Relaxed structures: LiAlO2

Hydrostatic pressure was applied to LiAlO2. The atoms and the lattice relaxed at each pressure.

LiAlO2 (P63/mmc), unstable to distortion according to a learned potential, relaxed in MS-B86bl (VASP):
{"group": "P6_3/mmc", "cell": {"a": 2.887, "c": 11.0}, "sites": [["Al", "2a", 0, 0, 0], ["Li", "2c", "1/3", "2/3", 0.25], ["O", "4f", "1/3", "2/3", 0.0898]]}

LiAlO2 (P63/mmc), at 4 GPa, relaxed in HSE06 (VASP):
{"group": "P6_3/mmc", "cell": {"a": 2.835, "c": 10.83}, "sites": [["Al", "2a", 0, 0, 0], ["Li", "2c", "1/3", "2/3", 0.25], ["O", "4f", "1/3", "2/3", 0.0903]]}

LiAlO2 (P63/mmc), at 4 GPa, relaxed in PBEsol (VASP):
{"group": "P6_3/mmc", "cell": {"a": 2.843, "c": 10.877}, "sites": [["Al", "2a", 0, 0, 0], ["Li", "2c", "1/3", "2/3", 0.25], ["O", "4f", "1/3", "2/3", 0.0903]]}

LiAlO2 (P63/mmc), at 4 GPa, relaxed in r2SCAN (VASP):
{"group": "P6_3/mmc", "cell": {"a": 2.837, "c": 10.87}, "sites": [["Al", "2a", 0, 0, 0], ["Li", "2c", "1/3", "2/3", 0.25], ["O", "4f", "1/3", "2/3", 0.0899]]}

LiAlO2 (P63/mmc), at 4 GPa, relaxed in MS-B86bl (VASP):
{"group": "P6_3/mmc", "cell": {"a": 2.86, "c": 10.918}, "sites": [["Al", "2a", 0, 0, 0], ["Li", "2c", "1/3", "2/3", 0.25], ["O", "4f", "1/3", "2/3", 0.0904]]}

LiAlO2 (P63/mmc), at 8 GPa, relaxed in HSE06 (VASP):
{"group": "P6_3/mmc", "cell": {"a": 2.812, "c": 10.762}, "sites": [["Al", "2a", 0, 0, 0], ["Li", "2c", "1/3", "2/3", 0.25], ["O", "4f", "1/3", "2/3", 0.0908]]}

LiAlO2 (P63/mmc), at 8 GPa, relaxed in PBEsol (VASP):
{"group": "P6_3/mmc", "cell": {"a": 2.818, "c": 10.805}, "sites": [["Al", "2a", 0, 0, 0], ["Li", "2c", "1/3", "2/3", 0.25], ["O", "4f", "1/3", "2/3", 0.0908]]}

LiAlO2 (P63/mmc), at 8 GPa, relaxed in r2SCAN (VASP):
{"group": "P6_3/mmc", "cell": {"a": 2.813, "c": 10.803}, "sites": [["Al", "2a", 0, 0, 0], ["Li", "2c", "1/3", "2/3", 0.25], ["O", "4f", "1/3", "2/3", 0.0904]]}

LiAlO2 (P63/mmc), at 8 GPa, relaxed in MS-B86bl (VASP):
{"group": "P6_3/mmc", "cell": {"a": 2.834, "c": 10.839}, "sites": [["Al", "2a", 0, 0, 0], ["Li", "2c", "1/3", "2/3", 0.25], ["O", "4f", "1/3", "2/3", 0.0908]]}

LiAlO2 (P63/mmc), at 12 GPa, relaxed in HSE06 (VASP):
{"group": "P6_3/mmc", "cell": {"a": 2.79, "c": 10.7}, "sites": [["Al", "2a", 0, 0, 0], ["Li", "2c", "1/3", "2/3", 0.25], ["O", "4f", "1/3", "2/3", 0.0912]]}

LiAlO2 (P63/mmc), at 12 GPa, relaxed in PBEsol (VASP):
{"group": "P6_3/mmc", "cell": {"a": 2.795, "c": 10.74}, "sites": [["Al", "2a", 0, 0, 0], ["Li", "2c", "1/3", "2/3", 0.25], ["O", "4f", "1/3", "2/3", 0.0913]]}

LiAlO2 (P63/mmc), at 12 GPa, relaxed in r2SCAN (VASP):
{"group": "P6_3/mmc", "cell": {"a": 2.79, "c": 10.742}, "sites": [["Al", "2a", 0, 0, 0], ["Li", "2c", "1/3", "2/3", 0.25], ["O", "4f", "1/3", "2/3", 0.0908]]}

LiAlO2 (P63/mmc), at 12 GPa, relaxed in MS-B86bl (VASP):
{"group": "P6_3/mmc", "cell": {"a": 2.811, "c": 10.774}, "sites": [["Al", "2a", 0, 0, 0], ["Li", "2c", "1/3", "2/3", 0.25], ["O", "4f", "1/3", "2/3", 0.0912]]}
